Computed properties of Ga5SbP2As4 (R3)

This crystal was derived from Ga5AlP2As4 (R3; itself made from GaAs by substitution) by replacing Al by Sb.

Method
VASP relaxed the cell in PBEsol, with PBE PAW potentials (P, Ga_d, As, Sb), a 450 eV cutoff, Gaussian smearing of 0.1 eV. A copy was also relaxed with the machine-learned potential MACE-MPA-0.

Computing times, on virtual CPUs of a shared server
Method | k-points | One run
PBEsol (VASP) | 6×6×6 | 4.6 min on 2 CPUs
MACE-MPA-0 | n/a | under 1 s on 1 CPU
One run is the wall time to compute the 12-atom cell from scratch, at fixed geometry with those k-points, plus any analysis of its bands, orbitals and charges, which differs between methods.

The density of states is a broadened average over interpolated bands, and can be 20% or more from the value at the Fermi level itself. The formation energy's elemental references include orthorhombic P.

Structure
The crystal is trigonal (R3). Its primitive cell in extended XYZ format, in Å:
12
Lattice="-3.5556 -2.0528 -6.3149 0 4.1056 -6.3149 3.5556 -2.0528 -6.3149" pbc="T T T"
Sb 0 0 -2.831
P 0 0 -11.896
P 0 0 -5.465
Ga 1.26 -1.934 -12.557
Ga 0 0 -9.583
Ga 1.045 2.059 -12.557
Ga -2.305 -0.124 -12.557
Ga 0 0 -15.947
As 0.839 -2.052 -8.684
As 1.358 1.753 -8.684
As -2.197 0.3 -8.684
As 0 0 -18.395

Stability
At 0 K, MACE-MPA-0 finds no imaginary vibration at the zone centre.

Properties
Property | PBEsol | MACE-MPA-0
Formation energy (eV/atom) | −0.145 | −0.242
Volume per atom (Å³) | 23.05 | 23.76
Bulk modulus (GPa) | n/a | 55
Density of states within 0.4 eV of E_F (states/eV per atom) | 0.19 | n/a

It has no band gap in PBEsol.